Computed properties of TaCoCu (Cmcm)

The starting structure is that of NbCo2 (P6_3/mmc), with Nb replaced by Ta and half of the Co replaced by Cu in one ordered arrangement.

Structure relaxed by PBEsol in the program VASP. Relaxed separately: the machine-learned potential PET-OMat-S.

Computing times, on virtual CPUs of a shared server
Method | k-points | One run
PBEsol (VASP) | 8×8×5 | 4.6 min on 12 CPUs
PET-OMat-S | n/a | under 1 s on 1 CPU
One run is the wall time to compute the 12-atom cell from scratch, at fixed geometry with those k-points, plus any analysis of its bands, orbitals and charges, which differs between methods.

The density of states is a broadened average over interpolated bands, and can be 20% or more from the value at the Fermi level itself. The spins were started parallel, and another order may lie lower. The k-mesh alone can make changes of about 3% in the density of states, so its trend here is hardly resolved.

Property | PBEsol | PET-OMat-S
Formation energy (eV/atom) | −0.028 | −0.011
Spin moment per atom (μB) | 0.18 | n/a
Volume per atom (Å³) | 12.72 | 13.20
Bulk modulus (GPa) | n/a | 188
Density of states within 0.4 eV of E_F (states/eV per atom) | 1.20 | n/a

It has no band gap in PBEsol, and the states at the Fermi level are mainly Co d and Ta d.

At 0 K, PET-OMat-S finds it unstable, with imaginary vibration at the zone centre (down to 32i cm⁻¹).

data_TaCoCu
_symmetry_space_group_name_H-M 'Cmcm'
_symmetry_Int_Tables_number 63
_cell_length_a 4.704
_cell_length_b 8.291
_cell_length_c 7.829
_cell_angle_alpha 90
_cell_angle_beta 90
_cell_angle_gamma 90
loop_
_atom_site_label
_atom_site_fract_x
_atom_site_fract_y
_atom_site_fract_z
Co1 0 0 0
Co2 0 0.169 0.25
Cu1 0.2471 0.4171 0.25
Ta1 0 0.6669 0.0565